Computed properties of BaSrScTaO6 (P4/nmm)

BaSrScTaO6 was built from Ba2BiTaO6 (Amm2; itself made from PbZrO3 by substitution) by relaxing it anew from a structure of space group R-3, then replacing Bi by Sc, then replacing 50% of the Ba by Sr in an ordered pattern, then rearranging the Sr and Ba atoms into a pattern of space group P4/nmm.

Method
We optimised the atoms and lattice with plane-wave PBEsol in Quantum ESPRESSO, keeping the symmetry. We then ran the hybrid r2SCAN0 (VASP) on the result.

Computing times, on virtual CPUs of a shared server
Method | k-points | One run
PBEsol (Quantum ESPRESSO) | 4×4×3 | 3.4 min on 8 CPUs
r2SCAN0 (VASP) | 2×2×2 | not given
One run is the wall time to compute the 20-atom cell from scratch, at fixed geometry with those k-points, plus any analysis of its bands, orbitals and charges, which differs between methods.

Properties
Band gap (eV): PBEsol gives 3.15, r2SCAN0 gives 5.82
Formation energy (eV/atom): PBEsol gives −3.294
Volume per atom (Å³): PBEsol gives 13.38

In PBEsol the gap is direct in this ordered cell; the valence edge is mainly O p; the conduction edge is mainly Ta d and Sc d. mBJ in the program VASP has no result, as it failed a test of convergence.

Stability
At 0 K, the machine-learned potential MACE-MPA-0 finds it unstable, with imaginary vibration at the zone centre (down to 82i cm⁻¹).

Structure
The crystal is tetragonal (P4/nmm). Its primitive cell in POSCAR format:
BaSrScTaO6
1.0
-2.8706 -1.6573 -4.6876
2.8706 -4.972 0
-5.7402 -3.3141 4.6869
O Sr Ba Ta Sc
12 2 2 2 2
Direct
0 0 0.2586
0.5 0.5 0.7539
0.2439 0.2439 0.5071
0.7439 0.7439 0.9929
0.2439 0.7561 0.5071
0.7439 0.2561 0.9929
0 0 0.7461
0.5 0.5 0.2414
0.7561 0.2439 0.5071
0.2561 0.7439 0.9929
0.7561 0.7561 0.5071
0.2561 0.2561 0.9929
0.5 0 0.75
0 0.5 0.75
0 0.5 0.25
0.5 0 0.25
0 0 0.5052
0.5 0.5 0.9948
0 0 0.9978
0.5 0.5 0.5022